MoPt2Te6 (C2/m)

MoPt2Te6 was built from MoPt2Se6 (C2/m; itself made from PtSe2 by substitution) by replacing Se by Te.

VASP relaxed the cell in r2SCAN+rVV10, with PBE PAW potentials (Mo_sv, Te, Pt), a 450 eV cutoff, Gaussian smearing of 0.1 eV. A copy was also relaxed with rev-vdW-DF2 (VASP).

Computing times, on virtual CPUs of a shared AMD EPYC server
Method | k-points | One run
r2SCAN+rVV10 (VASP) | 8×6×8 | not given
rev-vdW-DF2 (VASP) | 8×6×8 | not given
MGGAC (VASP) | 8×6×8 | not given
HSE06 (VASP) | 5×3×5 | not given
PBEsol+DMFT (w2dynamics) | 10×6×10 | 17 min on 16 CPUs
One run is the wall time to compute the 9-atom cell from scratch, at fixed geometry with those k-points, plus any analysis of its bands, orbitals and charges, which differs between methods. DMFT's k-points and times are for primitive cells, which can have fewer atoms, and one run covers its bands and all the iterations of its loop.

A machine-learned potential finds that this structure, once disturbed, distorts and gains at least 27 meV per atom. r2SCAN+rVV10 tends to overstate a metal's moments. The density of states is a broadened average over interpolated bands, and can be 20% or more from the value at the Fermi level itself. The spins were started parallel, and another order may lie lower.

data_MoPt2Te6
_symmetry_space_group_name_H-M 'C2/m'
_symmetry_Int_Tables_number 12
_cell_length_a 20.953
_cell_length_b 4.027
_cell_length_c 5.612
_cell_angle_alpha 90
_cell_angle_beta 90.21
_cell_angle_gamma 90
loop_
_atom_site_label
_atom_site_fract_x
_atom_site_fract_y
_atom_site_fract_z
Te1 0.7232 0 0.247
Te2 0.385 0 0.2488
Te3 0.058 0 0.2695
Mo1 0 0.5 0
Pt1 0.1682 0 0.007

Method | Formation energy (eV/atom) | Spin moment per atom (μB) | Volume per atom (Å³) | Density of states at E_F (states/eV per atom)
r2SCAN+rVV10 | −0.292 | 0.29 | 26.31 | 0.27
rev-vdW-DF2 | −0.184 | 0.12 | 25.75 | 0.59

It has no band gap in r2SCAN+rVV10, and the states at the Fermi level are mainly Te p and Mo d. Dynamical mean-field theory (PBEsol+DMFT in w2dynamics; U = 3.2 eV and J = 0.53 eV on Mo d; a static U of 2 eV on Te p) describes the paramagnet at 600 K. Such results depend on U and J, and some true Mott insulators stay metals. The paramagnet is a bad metal, in which d electrons of Mo scatter too strongly to form quasiparticles, so it has no mass enhancement. It has unscreened d moments of up to 2.4 μB.